Crystal record: AlIn2Se2O2 (C2/m)

AlIn2Se2O2 was built from In3Se2S2 (C2/m) by replacing 33.3% of the In by Al in an ordered pattern, then replacing S by O.

Method
We optimised the atoms and lattice with plane-wave r2SCAN, keeping the symmetry. For comparison we relaxed it with the hybrid HSE06 and PBEsol.

Computing times, on virtual CPUs of a shared AMD EPYC server
Method | k-points | One run
r2SCAN | 11×11×6 | 2.4 min on 1 CPU
PBEsol | 11×11×6 | 92 s on 1 CPU
HSE06 | 9×9×5 | 2 min on 6 CPUs
One run is the wall time to compute the 7-atom cell from scratch, at fixed geometry with those k-points, plus any analysis of its bands, orbitals and charges, which differs between methods.

An atom moved by 0.9 Å as the cell relaxed, so its bonds may not be those that it was built with. The cell's proportions changed by 65% as it relaxed. A machine-learned potential finds that this structure, once disturbed, distorts and gains at least 100 meV per atom. HSE06 tends to make a metal's bands too wide and its moments too large, so a GGA is often nearer to measurement. The density of states is a broadened average over interpolated bands, and can be 20% or more from the value at the Fermi level itself.

Structure
data_AlIn2Se2O2
_symmetry_space_group_name_H-M 'C2/m'
_symmetry_Int_Tables_number 12
_cell_length_a 10.398
_cell_length_b 2.864
_cell_length_c 8.743
_cell_angle_alpha 90
_cell_angle_beta 108.97
_cell_angle_gamma 90
loop_
_atom_site_label
_atom_site_fract_x
_atom_site_fract_y
_atom_site_fract_z
O1 0.62 0 0.0023
Se1 0.0863 0 0.3262
Al1 0 0 0
In1 0.1995 0 0.7777

Properties
Method | Formation energy (eV/atom) | Volume per atom (Å³) | Density of states at E_F (states/eV per atom) | Highest phonon at Γ (cm⁻¹)
r2SCAN | −1.228 | 17.59 | 0.26 | 599
HSE06 | −1.114 | 17.80 | 0.22 | 616
PBEsol | −1.135 | 16.99 | 0.27 | 572

It has no band gap in r2SCAN. It has none in HSE06 either. The machine-learned potential MACE-MPA-0 has no result, as it relaxes the crystal to another structure.

Stability
At 0 K, r2SCAN finds a vibration that is very soft or unstable.